Hexagonal Al2InBi3 from first principles

Al2InBi3 was modelled from Tl2InBi3 (P-3m1; itself made from TlBi by substitution) by replacing Tl by Al.

PBEsol: plane-wave DFT (VASP), gave the structure
PET-OMat-S: machine-learned potential, relaxed for itself

Computing times, on virtual CPUs of a shared server
Method | k-points | One run
PBEsol (VASP) | 8×8×5 | 91 s on 1 CPU
r2SCAN (VASP) | 8×8×5 | 4 min on 2 CPUs
PET-OMat-S | n/a | 2.3 s on 1 CPU
One run is the wall time to compute the 6-atom cell from scratch, at fixed geometry with those k-points, plus any analysis of its bands, orbitals and charges, which differs between methods.

A machine-learned potential finds that this structure, once disturbed, distorts and gains at least 31 meV per atom. The density of states is a broadened average over interpolated bands, and can be 20% or more from the value at the Fermi level itself.

Property | PBEsol | PET-OMat-S
Formation energy (eV/atom) | 0.174 | 0.217
Volume per atom (Å³) | 26.66 | 28.31
Density of states at E_F (states/eV per atom) | 0.49 | n/a

It has no band gap in PBEsol.

At 0 K, PET-OMat-S finds it unstable against strain. In PBEsol it is unstable against its elements.

The crystal is hexagonal (P6/mmm). Its primitive cell in extended XYZ format, in Å:
6
Lattice="5.5407 0 0 -2.7703 4.7984 0 0 0 6.0172" pbc="T T T"
In 0 0 0
Al 0 3.199 3.008
Al 2.77 1.599 3.009
Bi 0 3.199 6.017
Bi 0 0 3.009
Bi 2.77 1.599 0